Relaxed structures: CoZrP2

Films of CoZrP2 with (100) faces were cut to different thicknesses. Each has the bulk's composition, and bare surfaces. Indices refer to the conventional cell of the ordered crystal (P4/nmm). The in-plane lattice was held at the bulk's, and all atoms relaxed.

The (100) surface of CoZrP2 (P4/nmm), 3.6 Å film, relaxed in PBE (VASP):
8
Lattice="3.5957 0 0 0 8.9119 0 0 0 14.7978" pbc="T T F"
P 0 3.666 6.081
Co 1.798 4.685 6.55
P 1.798 8.755 6.678
Zr 0 6.622 7.224
Zr 1.798 2.29 7.573
P 0 0.157 8.12
Co 0 4.227 8.248
P 1.798 5.246 8.717

The (100) surface of CoZrP2 (P4/nmm), 5.4 Å film, relaxed in PBE (VASP):
12
Lattice="3.5957 0 0 0 8.9119 0 0 0 16.5957" pbc="T T F"
P 0 3.242 6.436
Co 1.798 4.419 6.538
P 1.798 8.854 6.559
Zr 0 6.849 6.692
Zr 1.798 2.083 8.298
Co 0 4.453 8.298
P 1.798 5.736 8.298
P 0 8.895 8.298
Zr 0 6.849 9.904
P 1.798 8.854 10.036
Co 1.798 4.419 10.058
P 0 3.242 10.16

The (100) surface of CoZrP2 (P4/nmm), 7.2 Å film, relaxed in PBE (VASP):
16
Lattice="3.5957 0 0 0 8.9119 0 0 0 18.3935" pbc="T T F"
P 0 3.302 6.382
P 1.798 8.79 6.482
Co 1.798 4.431 6.565
Zr 0 6.856 6.749
Zr 1.798 2.041 8.177
Co 0 4.45 8.312
P 1.798 5.768 8.327
P 0 8.891 8.314
P 1.798 0.02 10.079
P 0 3.144 10.066
Co 1.798 4.461 10.082
Zr 0 6.871 10.217
Zr 1.798 2.056 11.645
Co 0 4.481 11.829
P 0 0.122 11.911
P 1.798 5.61 12.012
